Relaxed structures: CoPt3Ni4

The amount of Fe in CoPt3Ni4 was varied, by putting it in place of one Pt atom (site 1 of 2) in cells of 32 and 16 atoms. In each cell the atoms and the lattice relaxed.

CoPt3Ni4 (P4/mmm), spin-polarized, relaxed in PBEsol:
{"group": "P4/mmm", "cell": {"a": 2.651, "c": 14.001}, "sites": [["Co", "1a", 0, 0, 0], ["Ni", "2h", 0.5, 0.5, 0.1106], ["Ni", "2h", 0.5, 0.5, 0.3709], ["Pt", "1b", 0, 0, 0.5], ["Pt", "2g", 0, 0, 0.2417]]}

Fe substituting for Pt (site 1 of 2) in CoPt3Ni4 (P4/mmm), 8.33% Fe, spin-polarized, relaxed in PBEsol:
{"group": "I4/mmm", "cell": {"a": 5.266, "c": 28.134}, "sites": [["Co", "4d", 0, 0.5, 0.25], ["Co", "4e", 0, 0, 0.2498], ["Fe", "2a", 0, 0, 0], ["Ni", "16m", 0.2458, 0.2458, 0.0632], ["Ni", "16m", 0.25, 0.25, 0.3057], ["Pt", "2b", 0, 0, 0.5], ["Pt", "4c", 0, 0.5, 0], ["Pt", "4e", 0, 0, 0.1287], ["Pt", "4e", 0, 0, 0.371], ["Pt", "8g", 0, 0.5, 0.1282]]}

Fe substituting for Pt (site 1 of 2) in CoPt3Ni4 (P4/mmm), 16.7% Fe, spin-polarized, relaxed in PBEsol:
{"group": "I4/mmm", "cell": {"a": 3.706, "c": 28.138}, "sites": [["Co", "4e", 0, 0, 0.2498], ["Fe", "2a", 0, 0, 0], ["Ni", "8g", 0, 0.5, 0.0621], ["Ni", "8g", 0, 0.5, 0.1939], ["Pt", "2b", 0, 0, 0.5], ["Pt", "4e", 0, 0, 0.1286], ["Pt", "4e", 0, 0, 0.3728]]}
